Computed properties of EuMg2SiGe (Cmcm)

This crystal was modelled from BaMg2Ge2 (I4/mmm) by replacing Ba by Eu, then replacing 50% of the Ge by Si in an ordered pattern.

Method
The geometry is from PBEsol (VASP, 500 eV cutoff) under symmetry constraints. Values from the machine-learned potential PET-OMat-S follow a separate relaxation.

Computing times, on virtual CPUs of a shared AMD EPYC server
Method | k-points | One run
PBEsol (VASP) | 6×5×6 | 9.7 min on 16 CPUs
PET-OMat-S | n/a | under 1 s on 1 CPU
One run is the wall time to compute the 10-atom cell from scratch, at fixed geometry with those k-points, plus any analysis of its bands, orbitals and charges, which differs between methods.

PBEsol: Without U the 4f levels lie too near the Fermi level. The density of states is a broadened average over interpolated bands, and can be 20% or more from the value at the Fermi level itself. The spins were started parallel, and another order may lie lower.

Structure
Orthorhombic, Cmcm (No. 63), with a = 6.107 Å, b = 11.385 Å, c = 6.111 Å
Mg 8e (0.252, 0, 0)
Si 4c (0, 0.3574, 1/4)
Ge 4c (0, 0.1443, 1/4)
Eu 4c (0, 0.2495, 3/4)

Stability
At 0 K, PET-OMat-S finds no imaginary vibration in a supercell of 80 atoms.

Properties
Property | PBEsol | PET-OMat-S
Formation energy (eV/atom) | −0.461 | −0.431
Spin moment per atom (μB) | 1.40 | n/a
Volume per atom (Å³) | 21.24 | 22.24
Bulk modulus (GPa) | n/a | 51
Density of states within 0.4 eV of E_F (states/eV per atom) | 1.30 | n/a

It has no band gap in PBEsol, and the states at the Fermi level are mainly Eu f.